Relaxed structures: MgVO3

Biaxial strain was applied to MgVO3 in the (100) plane. Positive strain is tensile. The atoms and the rest of the lattice relaxed, so that the only stress is the imposed one.

MgVO3 (Cmcm), spin-polarized, relaxed in HSE06 (VASP):
{"group": "Cmcm", "cell": {"a": 5.259, "b": 10.087, "c": 5.221}, "sites": [["Mg", "4c", 0, 0.0747, 0.25], ["O", "4c", 0, 0.2674, 0.25], ["O", "8e", 0.2372, 0.5, 0], ["V", "4c", 0, 0.4299, 0.25]]}

MgVO3 (Cmcm), +0.8% biaxial strain in the (100) plane, spin-polarized, relaxed in HSE06 (VASP):
{"group": "Cmcm", "cell": {"a": 5.239, "b": 10.168, "c": 5.263}, "sites": [["Mg", "4c", 0, 0.0758, 0.25], ["O", "4c", 0, 0.2686, 0.25], ["O", "8e", 0.2373, 0.5, 0], ["V", "4c", 0, 0.4301, 0.25]]}

MgVO3 (Cmcm), +0.8% biaxial strain in the (100) plane, spin-polarized, relaxed in PBEsol (Quantum ESPRESSO):
{"group": "Cmcm", "cell": {"a": 5.216, "b": 10.228, "c": 5.262}, "sites": [["Mg", "4c", 0, 0.0772, 0.25], ["O", "4c", 0, 0.2686, 0.25], ["O", "8e", 0.2367, 0.5, 0], ["V", "4c", 0, 0.4304, 0.25]]}

MgVO3 (Cmcm), +0.8% biaxial strain in the (100) plane, spin-polarized, relaxed in r2SCAN (VASP):
{"group": "Cmcm", "cell": {"a": 5.227, "b": 10.191, "c": 5.267}, "sites": [["Mg", "4c", 0, 0.0755, 0.25], ["O", "4c", 0, 0.2668, 0.25], ["O", "8e", 0.2381, 0.5, 0], ["V", "4c", 0, 0.4297, 0.25]]}

MgVO3 (Cmcm), +1.6% biaxial strain in the (100) plane, spin-polarized, relaxed in HSE06 (VASP):
{"group": "Cmcm", "cell": {"a": 5.221, "b": 10.248, "c": 5.304}, "sites": [["Mg", "4c", 0, 0.0769, 0.25], ["O", "4c", 0, 0.2698, 0.25], ["O", "8e", 0.2374, 0.5, 0], ["V", "4c", 0, 0.4303, 0.25]]}

MgVO3 (Cmcm), +1.6% biaxial strain in the (100) plane, spin-polarized, relaxed in PBEsol (Quantum ESPRESSO):
{"group": "Cmcm", "cell": {"a": 5.195, "b": 10.309, "c": 5.303}, "sites": [["Mg", "4c", 0, 0.0783, 0.25], ["O", "4c", 0, 0.2697, 0.25], ["O", "8e", 0.2368, 0.5, 0], ["V", "4c", 0, 0.4306, 0.25]]}

MgVO3 (Cmcm), +1.6% biaxial strain in the (100) plane, spin-polarized, relaxed in r2SCAN (VASP):
{"group": "Cmcm", "cell": {"a": 5.207, "b": 10.272, "c": 5.309}, "sites": [["Mg", "4c", 0, 0.0765, 0.25], ["O", "4c", 0, 0.2679, 0.25], ["O", "8e", 0.2382, 0.5, 0], ["V", "4c", 0, 0.4298, 0.25]]}

MgVO3 (Cmcm), +2.4% biaxial strain in the (100) plane, spin-polarized, relaxed in HSE06 (VASP):
{"group": "Cmcm", "cell": {"a": 5.203, "b": 10.329, "c": 5.346}, "sites": [["Mg", "4c", 0, 0.0778, 0.25], ["O", "4c", 0, 0.271, 0.25], ["O", "8e", 0.2375, 0.5, 0], ["V", "4c", 0, 0.4305, 0.25]]}

MgVO3 (Cmcm), +2.4% biaxial strain in the (100) plane, spin-polarized, relaxed in PBEsol (Quantum ESPRESSO):
{"group": "Cmcm", "cell": {"a": 5.175, "b": 10.39, "c": 5.345}, "sites": [["Mg", "4c", 0, 0.0792, 0.25], ["O", "4c", 0, 0.2709, 0.25], ["O", "8e", 0.2369, 0.5, 0], ["V", "4c", 0, 0.4308, 0.25]]}

MgVO3 (Cmcm), +2.4% biaxial strain in the (100) plane, spin-polarized, relaxed in r2SCAN (VASP):
{"group": "Cmcm", "cell": {"a": 5.189, "b": 10.352, "c": 5.351}, "sites": [["Mg", "4c", 0, 0.0775, 0.25], ["O", "4c", 0, 0.2691, 0.25], ["O", "8e", 0.2382, 0.5, 0], ["V", "4c", 0, 0.43, 0.25]]}

MgVO3 (Cmcm), +2.4% biaxial strain in the (100) plane, other dimensions held, spin-polarized, relaxed in HSE06 (VASP):
{"group": "Cmcm", "cell": {"a": 5.259, "b": 10.329, "c": 5.346}, "sites": [["Mg", "4c", 0, 0.0772, 0.25], ["O", "4c", 0, 0.2713, 0.25], ["O", "8e", 0.2368, 0.5, 0], ["V", "4c", 0, 0.4308, 0.25]]}

MgVO3 (Cmcm), +2.4% biaxial strain in the (100) plane, other dimensions held, spin-polarized, relaxed in PBEsol (Quantum ESPRESSO):
{"group": "Cmcm", "cell": {"a": 5.238, "b": 10.39, "c": 5.345}, "sites": [["Mg", "4c", 0, 0.0786, 0.25], ["O", "4c", 0, 0.2712, 0.25], ["O", "8e", 0.236, 0.5, 0], ["V", "4c", 0, 0.4312, 0.25]]}

MgVO3 (Cmcm), +2.4% biaxial strain in the (100) plane, other dimensions held, spin-polarized, relaxed in r2SCAN (VASP):
{"group": "Cmcm", "cell": {"a": 5.248, "b": 10.352, "c": 5.351}, "sites": [["Mg", "4c", 0, 0.0769, 0.25], ["O", "4c", 0, 0.2693, 0.25], ["O", "8e", 0.2375, 0.5, 0], ["V", "4c", 0, 0.4304, 0.25]]}
